Relaxed structures: Hf3PdNi2Al3

Films of Hf3PdNi2Al3 with (10-10) faces were cut to different thicknesses. Each has the bulk's composition, and bare surfaces. Indices refer to the conventional cell of the ordered crystal (P-62m). The in-plane lattice was held at the bulk's, and all atoms relaxed.

Hf3PdNi2Al3 (P-62m), relaxed in PBEsol:
{"group": "P-62m", "cell": {"a": 6.917, "c": 3.453}, "sites": [["Al", "3g", 0, 0.7356, 0.5], ["Hf", "3f", 0, 0.4106, 0], ["Ni", "2d", "1/3", "2/3", 0.5], ["Pd", "1a", 0, 0, 0]]}

The (10-10) surface of Hf3PdNi2Al3 (P-62m), 6.0 Å film, relaxed in r2SCAN:
9
Lattice="6.9412 0 0 0 3.4736 0 0 0 17.9194" pbc="T T F"
Hf 1.913 0 6.622
Ni 0.035 1.737 7.134
Al 4.415 1.737 7.175
Pd 3.529 0 8.96
Hf 6.311 0 8.96
Al 1.729 1.737 8.96
Al 4.415 1.737 10.744
Ni 0.035 1.737 10.785
Hf 1.913 0 11.297

The (10-10) surface of Hf3PdNi2Al3 (P-62m), 6.0 Å film, relaxed in PBEsol:
9
Lattice="6.9167 0 0 0 3.4528 0 0 0 17.9194" pbc="T T F"
Hf 1.896 0 6.639
Ni 0.033 1.726 7.14
Al 4.407 1.726 7.173
Pd 3.521 0 8.96
Hf 6.293 0 8.96
Al 1.723 1.726 8.96
Al 4.407 1.726 10.746
Ni 0.033 1.726 10.78
Hf 1.896 0 11.281

The (10-10) surface of Hf3PdNi2Al3 (P-62m), 12.0 Å film, relaxed in r2SCAN:
18
Lattice="6.9412 0 0 0 3.4736 0 0 0 23.9093" pbc="T T F"
Hf 1.905 0 6.634
Ni 0.051 1.737 7.126
Al 4.446 1.737 7.155
Pd 3.495 0 8.905
Hf 6.315 0 8.919
Al 1.673 1.737 9.032
Al 4.36 1.737 10.519
Ni 6.936 1.737 10.954
Hf 2.054 0 11.451
Hf 5.525 0 12.459
Ni 3.465 1.737 12.956
Al 0.889 1.737 13.39
Al 5.144 1.737 14.877
Pd 0.025 0 15.004
Hf 2.845 0 14.991
Al 0.975 1.737 16.754
Ni 3.522 1.737 16.783
Hf 5.376 0 17.275

The (10-10) surface of Hf3PdNi2Al3 (P-62m), 12.0 Å film, relaxed in PBEsol:
18
Lattice="6.9167 0 0 0 3.4528 0 0 0 23.9093" pbc="T T F"
Hf 1.884 0 6.654
Ni 0.045 1.726 7.147
Al 4.43 1.726 7.158
Pd 3.485 0 8.916
Hf 6.29 0 8.933
Al 1.664 1.726 9.043
Al 4.355 1.726 10.53
Ni 6.916 1.726 10.96
Hf 2.057 0 11.448
Hf 5.515 0 12.461
Ni 3.457 1.726 12.949
Al 0.896 1.726 13.379
Al 5.123 1.726 14.866
Pd 0.027 0 14.993
Hf 2.832 0 14.976
Al 0.972 1.726 16.751
Ni 3.503 1.726 16.762
Hf 5.342 0 17.255

The (10-10) surface of Hf3PdNi2Al3 (P-62m), 18.0 Å film, relaxed in r2SCAN:
27
Lattice="6.9412 0 0 0 3.4736 0 0 0 29.8992" pbc="T T F"
Hf 1.902 0 6.617
Ni 0.05 1.737 7.116
Al 4.443 1.737 7.149
Pd 3.494 0 8.892
Hf 6.313 0 8.905
Al 1.672 1.737 9.017
Al 4.367 1.737 10.505
Ni 6.938 1.737 10.956
Hf 2.065 0 11.416
Hf 5.507 0 12.456
Ni 3.472 1.737 12.953
Al 0.91 1.737 13.366
Hf 2.859 0 14.95
Pd 6.94 0 14.95
Al 5.116 1.737 14.95
Al 0.91 1.737 16.533
Ni 3.472 1.737 16.946
Hf 5.507 0 17.444
Hf 2.065 0 18.483
Ni 6.938 1.737 18.943
Al 4.367 1.737 19.394
Al 1.672 1.737 20.882
Pd 3.494 0 21.007
Hf 6.313 0 20.994
Ni 0.05 1.737 22.783
Al 4.443 1.737 22.75
Hf 1.902 0 23.282

The (10-10) surface of Hf3PdNi2Al3 (P-62m), 18.0 Å film, relaxed in PBEsol:
27
Lattice="6.9167 0 0 0 3.4528 0 0 0 29.8992" pbc="T T F"
Hf 1.879 0 6.645
Ni 0.042 1.726 7.146
Al 4.425 1.726 7.162
Pd 3.483 0 8.913
Hf 6.286 0 8.93
Al 1.661 1.726 9.038
Al 4.361 1.726 10.527
Ni 6.916 1.726 10.971
Hf 2.068 0 11.425
Hf 5.494 0 12.471
Ni 3.462 1.726 12.959
Al 0.914 1.726 13.364
Pd 0.001 0 14.95
Hf 2.844 0 14.95
Al 5.092 1.726 14.95
Al 0.914 1.726 16.535
Ni 3.462 1.726 16.94
Hf 5.494 0 17.428
Hf 2.068 0 18.474
Ni 6.916 1.726 18.928
Al 4.361 1.726 19.372
Al 1.661 1.726 20.861
Pd 3.483 0 20.986
Hf 6.286 0 20.969
Al 4.425 1.726 22.737
Ni 0.042 1.726 22.753
Hf 1.879 0 23.254
